La4IrRh3Au2 (Cm)

La4IrRh3Au2 was built from La2Rh2Au (Cmmm) by replacing 25% of the Rh by Ir in an ordered pattern.

Structure relaxed by r2SCAN in our DFT code. Relaxed separately: PBEsol (our DFT code) and the machine-learned potential MACE-MPA-0.

Computing times, on virtual CPUs of a shared AMD EPYC server
Method | k-points | One run
r2SCAN (our DFT code) | 6×6×5 | 3.8 min on 1 CPU
PBEsol (our DFT code) | 6×6×5 | 1.8 min on 1 CPU
r2SCAN+SOC (our DFT code) | 6×6×5 | 9 min on 8 CPUs
r2SCAN-L (VASP) | 6×6×5 | not given
MACE-MPA-0 | n/a | under 1 s on 1 CPU
PBEsol+DMFT (w2dynamics) | 6×6×6 | not given
One run is the wall time to compute the 10-atom cell from scratch, at fixed geometry with those k-points, plus any analysis of its bands, orbitals and charges, which differs between methods. DMFT's k-points and times are for primitive cells, which can have fewer atoms, and one run covers its bands and all the iterations of its loop.

The density of states is a broadened average over interpolated bands, and can be 20% or more from the value at the Fermi level itself.

Property | r2SCAN | PBEsol | MACE-MPA-0
Formation energy (eV/atom) | −0.790 | −0.668 | −0.758
Volume per atom (Å³) | 23.22 | 22.31 | 23.56
Bulk modulus (GPa) | 78 | 92 | 81
Density of states within 0.4 eV of E_F (states/eV per atom) | 0.60 | 0.62 | n/a
Shear modulus (GPa) | 19 | 24 | 23
Debye temperature from elasticity (K) | 160 | 177 | 177

It has no band gap in r2SCAN. Dynamical mean-field theory (PBEsol+DMFT in w2dynamics; U = 4.5 eV and J = 0.67 eV on Rh d; no 4f states) describes the paramagnet at 600 K. Such results depend on U and J. The paramagnet is a Fermi liquid. It has a mass enhancement of 1.0 and no large unscreened d moment.

At 0 K, PBEsol finds no imaginary vibration at the zone centre.

The crystal is monoclinic (Cm). Its primitive cell in POSCAR format:
La4IrRh3Au2
1.0
4.0034 -0.003 3.9427
-4.0034 0.003 3.9427
2.0071 -7.3572 0
Ir Rh La Au
1 3 4 2
Direct
0.4075 0.0925 0.3808
0.9048 0.5952 0.369
0.5917 0.9083 0.634
0.0932 0.4068 0.6228
0.0654 0.93 0.7293
0.57 0.4346 0.7293
0.4344 0.5671 0.2668
0.9329 0.0656 0.2668
0.4985 0.0015 0.0046
0.0017 0.4983 0.9967